Crystal record: Gd3CoAlS7 (P63)

The starting structure is a calculated one from the Open Quantum Materials Database.

How was it computed?
The geometry is from PBEsol (our DFT code, 420 eV cutoff) under symmetry constraints. Values from the machine-learned potential PET-OMat-S and r2SCAN (our DFT code) follow a separate relaxation.

Computing times, on virtual CPUs of a shared AMD EPYC server
Method | k-points | One run
PBEsol (our DFT code) | 3×3×3 | 1.7 min on 2 CPUs
r2SCAN (our DFT code) | 3×3×3 | 1.9 min on 2 CPUs
MGGAC (VASP) | 3×3×3 | not given
HSE06 (VASP) | 2×1×1 | not given
PET-OMat-S | n/a | under 1 s on 1 CPU
PBEsol+DMFT (w2dynamics) | 6×4×4 | not given
One run is the wall time to compute the 24-atom cell from scratch, at fixed geometry with those k-points, plus any analysis of its bands, orbitals and charges, which differs between methods. DMFT's k-points and times are for primitive cells, which can have fewer atoms, and one run covers its bands and all the iterations of its loop.

The formation energy's elemental references include the S8 molecule. PBEsol: Without U the 4f levels lie too near the Fermi level. r2SCAN: Without U the 4f levels lie too near the Fermi level. Bulk Gd3CoAlS7 was computed with parallel spins. At its relaxed geometry under PBEsol, the lower of two antiparallel starts ends within 15 meV per magnetic atom, so the true order is left open.

Where are the atoms?
{"space_group": "P63 (No. 173)", "abc_angstrom": [9.454, 9.454, 6.076], "angles": [90, 90, 120], "sites": [["Al", "2b", 0.3333, 0.6667, 0.0754], ["S", "2b", 0.6667, 0.3333, 0.2106], ["S", "6c", 0.0841, 0.5222, 0.2234], ["S", "6c", 0.2209, 0.0962, 0.4069], ["Co", "2a", 0, 0, 0.1578], ["Gd", "6c", 0.2146, 0.3743, 0.4994]]}

What is known of its stability?
At 0 K, PBEsol finds it unstable, with imaginary vibration at the zone centre (down to 127i cm⁻¹).

What does the calculation predict?
Formation energy (eV/atom): PBEsol gives −1.648, PET-OMat-S gives −1.584, r2SCAN gives −1.840
Bulk modulus (GPa): PBEsol gives 67, PET-OMat-S gives 58
Shear modulus (GPa): PBEsol gives 30, PET-OMat-S gives 33

The hybrid HISS in our DFT code has no result, as its electronic state failed the program's own checks. The hybrid HSE06 in our DFT code has no result, as its spin state isn't that of the method which corrects for its k-mesh.